Relaxed structures: HfTiRu2O8

A uniaxial stress strained HfTiRu2O8 along [100]. Positive strain is tensile. Indices refer to the conventional cell of the ordered crystal (P2/m). The atoms and the rest of the lattice relaxed, so that the only stress is the imposed one.

HfTiRu2O8 (P2/m), relaxed in r2SCAN (VASP):
{"group": "P2/m", "cell": {"a": 4.623, "b": 3.102, "c": 9.249, "beta": 90.03}, "sites": [["Hf", "1c", 0, 0, 0.5], ["O", "2m", 0.3088, 0, 0.1498], ["O", "2m", 0.3172, 0, 0.6626], ["O", "2n", 0.1912, 0.5, 0.9065], ["O", "2n", 0.2005, 0.5, 0.3967], ["Ru", "2n", 0.4984, 0.5, 0.7592], ["Ti", "1a", 0, 0, 0]]}

HfTiRu2O8 (P2/m), relaxed in PBE (SIESTA):
{"group": "P2/m", "cell": {"a": 4.662, "b": 3.123, "c": 9.334, "beta": 90.01}, "sites": [["Hf", "1c", 0, 0, 0.5], ["O", "2m", 0.31, 0, 0.8504], ["O", "2m", 0.3174, 0, 0.3364], ["O", "2n", 0.1903, 0.5, 0.0931], ["O", "2n", 0.2008, 0.5, 0.6033], ["Ru", "2n", 0.4981, 0.5, 0.2403], ["Ti", "1a", 0, 0, 0]]}

HfTiRu2O8 (P2/m), -1.2% uniaxial strain along [100], relaxed in r2SCAN (VASP):
{"group": "P2/m", "cell": {"a": 4.567, "b": 3.106, "c": 9.325, "beta": 90.04}, "sites": [["Hf", "1c", 0, 0, 0.5], ["O", "2m", 0.305, 0, 0.1517], ["O", "2m", 0.3131, 0, 0.6646], ["O", "2n", 0.1947, 0.5, 0.9082], ["O", "2n", 0.2041, 0.5, 0.3985], ["Ru", "2n", 0.4984, 0.5, 0.7592], ["Ti", "1a", 0, 0, 0]]}

HfTiRu2O8 (P2/m), -1.2% uniaxial strain along [100], relaxed in PBEsol (VASP):
{"group": "P2/m", "cell": {"a": 4.554, "b": 3.092, "c": 9.292, "beta": 90.09}, "sites": [["Hf", "1c", 0, 0, 0.5], ["O", "2m", 0.3067, 0, 0.152], ["O", "2m", 0.314, 0, 0.6652], ["O", "2n", 0.1944, 0.5, 0.9079], ["O", "2n", 0.205, 0.5, 0.398], ["Ru", "2n", 0.4979, 0.5, 0.7595], ["Ti", "1a", 0, 0, 0]]}

HfTiRu2O8 (P2/m), -1.2% uniaxial strain along [100], relaxed in PBE (SIESTA):
{"group": "P2/m", "cell": {"a": 4.606, "b": 3.127, "c": 9.41, "beta": 90.01}, "sites": [["Hf", "1c", 0, 0, 0.5], ["O", "2m", 0.3062, 0, 0.1515], ["O", "2m", 0.3133, 0, 0.6656], ["O", "2n", 0.1937, 0.5, 0.9086], ["O", "2n", 0.2044, 0.5, 0.3985], ["Ru", "2n", 0.4981, 0.5, 0.7596], ["Ti", "1a", 0, 0, 0]]}

HfTiRu2O8 (P2/m), +1.2% uniaxial strain along [100], relaxed in r2SCAN (VASP):
{"group": "P2/m", "cell": {"a": 4.678, "b": 3.098, "c": 9.174, "beta": 90.02}, "sites": [["Hf", "1c", 0, 0, 0.5], ["O", "2m", 0.3123, 0, 0.148], ["O", "2m", 0.3209, 0, 0.6606], ["O", "2n", 0.1881, 0.5, 0.9048], ["O", "2n", 0.1972, 0.5, 0.395], ["Ru", "2n", 0.4983, 0.5, 0.7593], ["Ti", "1a", 0, 0, 0]]}

HfTiRu2O8 (P2/m), +1.2% uniaxial strain along [100], relaxed in PBEsol (VASP):
{"group": "P2/m", "cell": {"a": 4.665, "b": 3.084, "c": 9.138, "beta": 90.06}, "sites": [["Hf", "1c", 0, 0, 0.5], ["O", "2m", 0.3137, 0, 0.1484], ["O", "2m", 0.3219, 0, 0.6611], ["O", "2n", 0.1882, 0.5, 0.9047], ["O", "2n", 0.1981, 0.5, 0.3944], ["Ru", "2n", 0.4978, 0.5, 0.7597], ["Ti", "1a", 0, 0, 0]]}

HfTiRu2O8 (P2/m), +1.2% uniaxial strain along [100], relaxed in PBE (SIESTA):
{"group": "P2/m", "cell": {"a": 4.718, "b": 3.119, "c": 9.258, "beta": 90.02}, "sites": [["Hf", "1c", 0, 0, 0.5], ["O", "2m", 0.3134, 0, 0.8521], ["O", "2m", 0.3211, 0, 0.3383], ["O", "2n", 0.1872, 0.5, 0.0948], ["O", "2n", 0.1974, 0.5, 0.6051], ["Ru", "2n", 0.498, 0.5, 0.2402], ["Ti", "1a", 0, 0, 0]]}

HfTiRu2O8 (P2/m), +2.4% uniaxial strain along [100], relaxed in r2SCAN (VASP):
{"group": "P2/m", "cell": {"a": 4.733, "b": 3.093, "c": 9.099, "beta": 90.01}, "sites": [["Hf", "1c", 0, 0, 0.5], ["O", "2m", 0.3153, 0, 0.1464], ["O", "2m", 0.3242, 0, 0.6588], ["O", "2n", 0.1854, 0.5, 0.9033], ["O", "2n", 0.1942, 0.5, 0.3933], ["Ru", "2n", 0.4983, 0.5, 0.7593], ["Ti", "1a", 0, 0, 0]]}

HfTiRu2O8 (P2/m), +2.4% uniaxial strain along [100], relaxed in PBEsol (VASP):
{"group": "P2/m", "cell": {"a": 4.72, "b": 3.08, "c": 9.06, "beta": 90.04}, "sites": [["Hf", "1c", 0, 0, 0.5], ["O", "2m", 0.3168, 0, 0.1467], ["O", "2m", 0.3252, 0, 0.6593], ["O", "2n", 0.1857, 0.5, 0.9032], ["O", "2n", 0.1953, 0.5, 0.3928], ["Ru", "2n", 0.4978, 0.5, 0.7598], ["Ti", "1a", 0, 0, 0]]}

HfTiRu2O8 (P2/m), +2.4% uniaxial strain along [100], relaxed in PBE (SIESTA):
{"group": "P2/m", "cell": {"a": 4.774, "b": 3.114, "c": 9.181, "beta": 90.04}, "sites": [["Hf", "1c", 0, 0, 0.5], ["O", "2m", 0.3164, 0, 0.8538], ["O", "2m", 0.3244, 0, 0.3402], ["O", "2n", 0.1846, 0.5, 0.0962], ["O", "2n", 0.1946, 0.5, 0.6067], ["Ru", "2n", 0.498, 0.5, 0.2401], ["Ti", "1a", 0, 0, 0]]}

HfTiRu2O8 (P2/m), +2.4% uniaxial strain along [100], other dimensions held, relaxed in r2SCAN (VASP):
{"group": "P2/m", "cell": {"a": 4.733, "b": 3.102, "c": 9.249, "beta": 90.03}, "sites": [["Hf", "1c", 0, 0, 0.5], ["O", "2m", 0.3129, 0, 0.1484], ["O", "2m", 0.3209, 0, 0.6609], ["O", "2n", 0.1881, 0.5, 0.905], ["O", "2n", 0.1968, 0.5, 0.3953], ["Ru", "2n", 0.4983, 0.5, 0.7592], ["Ti", "1a", 0, 0, 0]]}

HfTiRu2O8 (P2/m), +2.4% uniaxial strain along [100], other dimensions held, relaxed in PBEsol (VASP):
{"group": "P2/m", "cell": {"a": 4.72, "b": 3.088, "c": 9.216, "beta": 90.08}, "sites": [["Hf", "1c", 0, 0, 0.5], ["O", "2m", 0.3141, 0, 0.1489], ["O", "2m", 0.3216, 0, 0.6614], ["O", "2n", 0.1886, 0.5, 0.9049], ["O", "2n", 0.1983, 0.5, 0.3949], ["Ru", "2n", 0.4976, 0.5, 0.7596], ["Ti", "1a", 0, 0, 0]]}

HfTiRu2O8 (P2/m), +2.4% uniaxial strain along [100], other dimensions held, relaxed in PBE (SIESTA):
{"group": "P2/m", "cell": {"a": 4.774, "b": 3.123, "c": 9.334, "beta": 90.01}, "sites": [["Hf", "1c", 0, 0, 0.5], ["O", "2m", 0.314, 0, 0.8516], ["O", "2m", 0.3209, 0, 0.338], ["O", "2n", 0.1873, 0.5, 0.0944], ["O", "2n", 0.1975, 0.5, 0.6045], ["Ru", "2n", 0.4979, 0.5, 0.2403], ["Ti", "1a", 0, 0, 0]]}
